Relaxed structures: Ti4Co7Ge6

In Ti4Co7Ge6, one Co atom in 14 (6-fold site) was replaced by Fe, Cu or Pt. All runs used one cell of 34 atoms, in which the atoms and the lattice relaxed.

Fe substituting for Co (6-fold site) in Ti4Co7Ge6 (Im-3m), 1 in 14, relaxed in PBEsol (GPAW):
{"group": "Pm-3m", "cell": {"a": 7.568}, "sites": [["Co", "1b", 0.5, 0.5, 0.5], ["Co", "12h", 0, 0.2503, 0.5], ["Fe", "1a", 0, 0, 0], ["Ge", "6e", 0, 0, 0.3125], ["Ge", "6f", 0.1883, 0.5, 0.5], ["Ti", "8g", 0.2481, 0.2481, 0.2481]]}

Cu substituting for Co (6-fold site) in Ti4Co7Ge6 (Im-3m), 1 in 14, relaxed in PBEsol (GPAW):
{"group": "Pm-3m", "cell": {"a": 7.601}, "sites": [["Co", "1b", 0.5, 0.5, 0.5], ["Co", "12h", 0, 0.2505, 0.5], ["Cu", "1a", 0, 0, 0], ["Ge", "6e", 0, 0, 0.3186], ["Ge", "6f", 0.1873, 0.5, 0.5], ["Ti", "8g", 0.2509, 0.2509, 0.2509]]}

Pt substituting for Co (6-fold site) in Ti4Co7Ge6 (Im-3m), 1 in 14, relaxed in PBEsol (GPAW):
{"group": "Pm-3m", "cell": {"a": 7.623}, "sites": [["Co", "1b", 0.5, 0.5, 0.5], ["Co", "12h", 0, 0.2525, 0.5], ["Ge", "6e", 0, 0, 0.3234], ["Ge", "6f", 0.1882, 0.5, 0.5], ["Pt", "1a", 0, 0, 0], ["Ti", "8g", 0.2513, 0.2513, 0.2513]]}
